Crystal record: Mg4Au3As (R-3m)

The starting structure is a calculated one from the Alexandria database (agm005952009).

Method
The geometry is from PBEsol (our DFT code, 420 eV cutoff) under symmetry constraints. Values from the machine-learned potential PET-MAD-S 1.6 follow a separate relaxation.

Computing times, on virtual CPUs of a shared AMD EPYC server
Method | k-points | One run
PBEsol (our DFT code) | 10×10×10 | 58 s on 1 CPU
r2SCAN (VASP) | 10×10×10 | not given
r2SCAN-L (VASP) | 10×10×10 | not given
MS-B86bl (VASP) | 10×10×10 | not given
HSE06 (our DFT code) | 10×10×10 | 55 s on 16 CPUs
PET-MAD-S 1.6 | n/a | under 1 s on 1 CPU
One run is the wall time to compute the 8-atom cell from scratch, at fixed geometry with those k-points, plus any analysis of its bands, orbitals and charges, which differs between methods.

PBEsol: This metal's shear constants change too much with the k-mesh or smearing to give. The density of states is a broadened average over interpolated bands, and can be 20% or more from the value at the Fermi level itself.

Structure
The crystal is trigonal (R-3m). Its primitive cell in extended XYZ format, in Å:
8
Lattice="-4.6309 0 0 -2.3154 -4.0104 0 -2.3154 1.3368 7.6498" pbc="T T T"
Mg -4.631 0 2.832
Mg -4.631 -2.674 4.817
Mg -2.315 -1.337 0.964
Mg -6.946 -1.337 6.686
As -2.315 -1.337 3.825
Au 0 0 0
Au -4.631 0 5.85
Au -4.631 -2.674 1.8

Properties
Property | Method and value
Formation energy (eV/atom) | PBEsol gives −0.512, PET-MAD-S 1.6 gives −0.539
Volume per atom (Å³) | PBEsol gives 17.76, PET-MAD-S 1.6 gives 18.14
Bulk modulus (GPa) | PBEsol gives 81, PET-MAD-S 1.6 gives 71
Density of states at E_F (states/eV per atom) | PBEsol gives 0.30
Highest phonon at Γ (cm⁻¹) | PBEsol gives 250, PET-MAD-S 1.6 gives 254

It has no band gap in PBEsol. It has none in HSE06 either.

Stability
At 0 K, PBEsol finds no imaginary vibration at the zone centre.